Relaxed structures: TaNbN2

A uniaxial stress strained TaNbN2 along [100]. Positive strain is tensile. Indices refer to the conventional cell of the ordered crystal (Pm). On the hexagonal axes of the simpler crystal in which Nb and Ta aren't told apart, [100] is of the type <11-20>. The atoms and the rest of the lattice relaxed, so that the only stress is the imposed one.

TaNbN2 (Pm), relaxed in r2SCAN (VASP):
{"group": "Pm", "cell": {"a": 5.221, "b": 2.912, "c": 9.042, "beta": 90.0}, "sites": [["N", "1a", 0.1107, 0, 0.5016], ["N", "1a", 0.1933, 0, 0.1946], ["N", "1a", 0.1935, 0, 0.8042], ["N", "1a", 0.6106, 0, 0.0001], ["N", "1a", 0.6934, 0, 0.3054], ["N", "1a", 0.6986, 0, 0.6941], ["Nb", "1b", 0.4989, 0.5, 0.1665], ["Nb", "1b", 0.5012, 0.5, 0.8332], ["Nb", "1b", 0.9987, 0.5, 0.3337], ["Ta", "1a", 0.5008, 0, 0.5], ["Ta", "1a", 0.9995, 0, 0], ["Ta", "1b", 0.001, 0.5, 0.6666]]}

TaNbN2 (Pm), relaxed in PBEsol (VASP):
{"group": "Pm", "cell": {"a": 5.191, "b": 2.893, "c": 8.99, "beta": 90.0}, "sites": [["N", "1a", 0.109, 0, 0.5012], ["N", "1a", 0.1944, 0, 0.1956], ["N", "1a", 0.1947, 0, 0.8037], ["N", "1a", 0.6089, 0, 0.0001], ["N", "1a", 0.6946, 0, 0.3044], ["N", "1a", 0.6985, 0, 0.6951], ["Nb", "1b", 0.4991, 0.5, 0.1664], ["Nb", "1b", 0.5009, 0.5, 0.8333], ["Nb", "1b", 0.9989, 0.5, 0.3336], ["Ta", "1a", 0.5007, 0, 0.4999], ["Ta", "1a", 0.9996, 0, 0.0001], ["Ta", "1b", 0.0008, 0.5, 0.6666]]}

TaNbN2 (Pm), -2% uniaxial strain along [100], relaxed in r2SCAN (VASP):
{"group": "Pm", "cell": {"a": 5.116, "b": 2.921, "c": 9.109, "beta": 90.0}, "sites": [["N", "1a", 0.1086, 0, 0.5016], ["N", "1a", 0.1928, 0, 0.195], ["N", "1a", 0.1931, 0, 0.8038], ["N", "1a", 0.6085, 0, 0.0001], ["N", "1a", 0.6929, 0, 0.305], ["N", "1a", 0.6977, 0, 0.6946], ["Nb", "1b", 0.4995, 0.5, 0.1661], ["Nb", "1b", 0.5016, 0.5, 0.8337], ["Nb", "1b", 0.9993, 0.5, 0.334], ["Ta", "1a", 0.0017, 0, 0], ["Ta", "1a", 0.5028, 0, 0.5], ["Ta", "1b", 0.0016, 0.5, 0.6662]]}

TaNbN2 (Pm), -2% uniaxial strain along [100], relaxed in PBEsol (VASP):
{"group": "Pm", "cell": {"a": 5.087, "b": 2.902, "c": 9.059, "beta": 90.0}, "sites": [["N", "1a", 0.1068, 0, 0.5011], ["N", "1a", 0.1939, 0, 0.196], ["N", "1a", 0.1942, 0, 0.8032], ["N", "1a", 0.6067, 0, 0.0001], ["N", "1a", 0.694, 0, 0.304], ["N", "1a", 0.6975, 0, 0.6956], ["Nb", "1b", 0.4998, 0.5, 0.166], ["Nb", "1b", 0.5014, 0.5, 0.8338], ["Nb", "1b", 0.9996, 0.5, 0.334], ["Ta", "1a", 0.0019, 0, 0.0001], ["Ta", "1a", 0.5028, 0, 0.4999], ["Ta", "1b", 0.0015, 0.5, 0.6661]]}

TaNbN2 (Pm), -1% uniaxial strain along [100], relaxed in r2SCAN (VASP):
{"group": "Pm", "cell": {"a": 5.168, "b": 2.916, "c": 9.075, "beta": 90.0}, "sites": [["N", "1a", 0.3018, 0, 0.3056], ["N", "1a", 0.3068, 0, 0.6948], ["N", "1a", 0.3904, 0, 0.9999], ["N", "1a", 0.8067, 0, 0.196], ["N", "1a", 0.807, 0, 0.8052], ["N", "1a", 0.8903, 0, 0.4984], ["Nb", "1b", 0.001, 0.5, 0.6662], ["Nb", "1b", 0.4986, 0.5, 0.1666], ["Nb", "1b", 0.5009, 0.5, 0.8337], ["Ta", "1a", 0.4983, 0, 0.5], ["Ta", "1a", 0.9995, 0, 0], ["Ta", "1b", 0.9987, 0.5, 0.3336]]}

TaNbN2 (Pm), -1% uniaxial strain along [100], relaxed in PBEsol (VASP):
{"group": "Pm", "cell": {"a": 5.139, "b": 2.897, "c": 9.023, "beta": 90.0}, "sites": [["N", "1a", 0.3019, 0, 0.3046], ["N", "1a", 0.3058, 0, 0.6958], ["N", "1a", 0.3922, 0, 0.9999], ["N", "1a", 0.8055, 0, 0.1966], ["N", "1a", 0.8059, 0, 0.8042], ["N", "1a", 0.8921, 0, 0.4989], ["Nb", "1b", 0.0008, 0.5, 0.6662], ["Nb", "1b", 0.4988, 0.5, 0.1664], ["Nb", "1b", 0.5007, 0.5, 0.8338], ["Ta", "1a", 0.4983, 0, 0.5001], ["Ta", "1a", 0.9993, 0, 0.9999], ["Ta", "1b", 0.9988, 0.5, 0.3336]]}

TaNbN2 (Pm), +1% uniaxial strain along [100], relaxed in r2SCAN (VASP):
{"group": "Pm", "cell": {"a": 5.273, "b": 2.908, "c": 9.01, "beta": 90.0}, "sites": [["N", "1a", 0.3009, 0, 0.3062], ["N", "1a", 0.3064, 0, 0.6944], ["N", "1a", 0.3885, 0, 0.9999], ["N", "1a", 0.8064, 0, 0.1956], ["N", "1a", 0.8065, 0, 0.8056], ["N", "1a", 0.8884, 0, 0.4984], ["Nb", "1b", 0.0016, 0.5, 0.6665], ["Nb", "1b", 0.499, 0.5, 0.167], ["Nb", "1b", 0.5014, 0.5, 0.8333], ["Ta", "1a", 0.0016, 0, 0], ["Ta", "1a", 0.5002, 0, 0.5], ["Ta", "1b", 0.9992, 0.5, 0.3332]]}

TaNbN2 (Pm), +1% uniaxial strain along [100], relaxed in PBEsol (VASP):
{"group": "Pm", "cell": {"a": 5.242, "b": 2.889, "c": 8.957, "beta": 90.0}, "sites": [["N", "1a", 0.301, 0, 0.3051], ["N", "1a", 0.3053, 0, 0.6953], ["N", "1a", 0.3902, 0, 0.9999], ["N", "1a", 0.8051, 0, 0.1961], ["N", "1a", 0.8054, 0, 0.8047], ["N", "1a", 0.89, 0, 0.4988], ["Nb", "1b", 0.0014, 0.5, 0.6666], ["Nb", "1b", 0.4992, 0.5, 0.1669], ["Nb", "1b", 0.5013, 0.5, 0.8333], ["Ta", "1a", 0.0015, 0, 0.9999], ["Ta", "1a", 0.5003, 0, 0.5001], ["Ta", "1b", 0.9995, 0.5, 0.3331]]}

TaNbN2 (Pm), +2% uniaxial strain along [100], relaxed in r2SCAN (VASP):
{"group": "Pm", "cell": {"a": 5.325, "b": 2.904, "c": 8.98, "beta": 90.0}, "sites": [["N", "1a", 0.3005, 0, 0.3064], ["N", "1a", 0.3062, 0, 0.6941], ["N", "1a", 0.3877, 0, 0.9999], ["N", "1a", 0.8063, 0, 0.1953], ["N", "1a", 0.8063, 0, 0.8059], ["N", "1a", 0.8875, 0, 0.4983], ["Nb", "1b", 0.0018, 0.5, 0.6667], ["Nb", "1b", 0.4991, 0.5, 0.1672], ["Nb", "1b", 0.5017, 0.5, 0.8332], ["Ta", "1a", 0.0025, 0, 0], ["Ta", "1a", 0.501, 0, 0.5], ["Ta", "1b", 0.9994, 0.5, 0.333]]}

TaNbN2 (Pm), +2% uniaxial strain along [100], relaxed in PBEsol (VASP):
{"group": "Pm", "cell": {"a": 5.294, "b": 2.885, "c": 8.926, "beta": 90.0}, "sites": [["N", "1a", 0.3006, 0, 0.3054], ["N", "1a", 0.305, 0, 0.6951], ["N", "1a", 0.3893, 0, 0.9999], ["N", "1a", 0.8049, 0, 0.1958], ["N", "1a", 0.8051, 0, 0.805], ["N", "1a", 0.8891, 0, 0.4988], ["Nb", "1b", 0.0017, 0.5, 0.6669], ["Nb", "1b", 0.4994, 0.5, 0.1672], ["Nb", "1b", 0.5015, 0.5, 0.8331], ["Ta", "1a", 0.0024, 0, 0.9998], ["Ta", "1a", 0.5012, 0, 0.5001], ["Ta", "1b", 0.9997, 0.5, 0.3329]]}

TaNbN2 (Pm), +2% uniaxial strain along [100], other dimensions held, relaxed in r2SCAN (VASP):
{"group": "Pm", "cell": {"a": 5.325, "b": 2.912, "c": 9.042, "beta": 90.0}, "sites": [["N", "1a", 0.3008, 0, 0.3067], ["N", "1a", 0.3068, 0, 0.6938], ["N", "1a", 0.3874, 0, 0.9999], ["N", "1a", 0.8069, 0, 0.1952], ["N", "1a", 0.807, 0, 0.8062], ["N", "1a", 0.8872, 0, 0.4982], ["Nb", "1b", 0.0017, 0.5, 0.6666], ["Nb", "1b", 0.4989, 0.5, 0.1671], ["Nb", "1b", 0.5016, 0.5, 0.8333], ["Ta", "1a", 0.0021, 0, 0], ["Ta", "1a", 0.5005, 0, 0.4999], ["Ta", "1b", 0.9992, 0.5, 0.3331]]}

TaNbN2 (Pm), +2% uniaxial strain along [100], other dimensions held, relaxed in PBEsol (VASP):
{"group": "Pm", "cell": {"a": 5.294, "b": 2.893, "c": 8.99, "beta": 90.0}, "sites": [["N", "1a", 0.1111, 0, 0.5013], ["N", "1a", 0.1943, 0, 0.1948], ["N", "1a", 0.1945, 0, 0.8044], ["N", "1a", 0.611, 0, 0.0001], ["N", "1a", 0.6944, 0, 0.3052], ["N", "1a", 0.699, 0, 0.6943], ["Nb", "1b", 0.4986, 0.5, 0.1667], ["Nb", "1b", 0.5008, 0.5, 0.8329], ["Nb", "1b", 0.9985, 0.5, 0.3333], ["Ta", "1a", 0.4994, 0, 0.4999], ["Ta", "1a", 0.9981, 0, 0.0001], ["Ta", "1b", 0.0005, 0.5, 0.667]]}
